Relaxed structures: Ga2SeS

In Ga2SeS, every Ga atom was replaced by Al or In. Each began in the structure of Ga2SeS, and the atoms and the lattice relaxed within its symmetry.

Al2SeS (P3m1), relaxed in PBE+D3(BJ) (Quantum ESPRESSO):
{"group": "P3m1", "cell": {"a": 3.637, "c": 15.991}, "sites": [["Al", "1a", 0, 0, 0.4168], ["Al", "1a", 0, 0, 0.5774], ["Al", "1b", "1/3", "2/3", 0.0774], ["Al", "1b", "1/3", "2/3", 0.9167], ["S", "1a", 0, 0, 0.8525], ["S", "1c", "2/3", "1/3", 0.3525], ["Se", "1a", 0, 0, 0.1533], ["Se", "1c", "2/3", "1/3", 0.6534]]}

In2SeS (P3m1), relaxed in PBE+D3(BJ) (Quantum ESPRESSO):
{"group": "P3m1", "cell": {"a": 3.965, "c": 16.316}, "sites": [["In", "1a", 0, 0, 0.4116], ["In", "1a", 0, 0, 0.5832], ["In", "1b", "1/3", "2/3", 0.0828], ["In", "1b", "1/3", "2/3", 0.9113], ["S", "1a", 0, 0, 0.8414], ["S", "1c", "2/3", "1/3", 0.3416], ["Se", "1a", 0, 0, 0.1637], ["Se", "1c", "2/3", "1/3", 0.6644]]}

Al2SeS (P3m1), held on the lattice of Ga2SeS, relaxed in PBE+D3(BJ) (Quantum ESPRESSO):
{"group": "P3m1", "cell": {"a": 3.688, "c": 15.602}, "sites": [["Al", "1a", 0, 0, 0.4149], ["Al", "1a", 0, 0, 0.5789], ["Al", "1b", "1/3", "2/3", 0.0791], ["Al", "1b", "1/3", "2/3", 0.915], ["S", "1a", 0, 0, 0.8511], ["S", "1c", "2/3", "1/3", 0.3511], ["Se", "1a", 0, 0, 0.155], ["Se", "1c", "2/3", "1/3", 0.6549]]}
